Crystal record: AgCuTa2S6 (Cmmm)

This crystal was built from NaLiTa2O6 (Cmmm; itself made from LiTaO3 by substitution) by replacing O by S, then replacing Na by Ag, then replacing Li by Cu.

Method
r2SCAN: meta-GGA DFT (VASP), gave the structure
PBEsol: plane-wave DFT (GPAW), relaxed for itself
PET-MAD-S 1.6: machine-learned potential, relaxed for itself

Computing times, on virtual CPUs of a shared Intel Xeon server
Method | k-points | One run
r2SCAN (VASP) | 6×6×7 | not given
r2SCAN (GPAW) | 6×6×7 | 3 min on 8 CPUs
PBEsol (GPAW) | 6×6×7 | 4.2 min on 2 CPUs
PET-MAD-S 1.6 | n/a | under 1 s on 1 CPU
One run is the wall time to compute the 10-atom cell from scratch, at fixed geometry with those k-points, plus any analysis of its bands, orbitals and charges, which differs between methods.

A machine-learned potential finds that this structure, once disturbed, distorts and gains at least 174 meV per atom. The formation energy's elemental references include the S8 molecule. The density of states is a broadened average over interpolated bands, and can be 20% or more from the value at the Fermi level itself. A review of the runs doubts the density of states, as the average over energy may be far from the value at the Fermi level itself, and can even change the other way.

Structure
data_AgCuTa2S6
_symmetry_space_group_name_H-M 'Cmmm'
_symmetry_Int_Tables_number 65
_cell_length_a 9.222
_cell_length_b 9.249
_cell_length_c 4.647
_cell_angle_alpha 90
_cell_angle_beta 90
_cell_angle_gamma 90
loop_
_atom_site_label
_atom_site_fract_x
_atom_site_fract_y
_atom_site_fract_z
Cu1 0 0.5 0.5
S1 0.25 0.25 0.5
S2 0 0.161 0
S3 0.3447 0 0
Ag1 0 0 0.5
Ta1 0.25 0.25 0

Properties
Method | Formation energy (eV/atom) | Volume per atom (Å³) | Density of states at E_F (states/eV per atom)
r2SCAN | −0.511 | 19.82 | 0.17
PBEsol | −0.411 | 19.19 | 0.21
PET-MAD-S 1.6 | −0.504 | 19.97 | n/a

It has no band gap in r2SCAN, and the states at the Fermi level are mainly S p, Ta d and Cu d. Local-orbital optB88-vdW in the program SIESTA disagrees on the formation energy, giving −0.696 eV/atom.

Stability
At 0 K, PET-MAD-S 1.6 finds it unstable, with imaginary vibration at the zone centre (down to 119i cm⁻¹).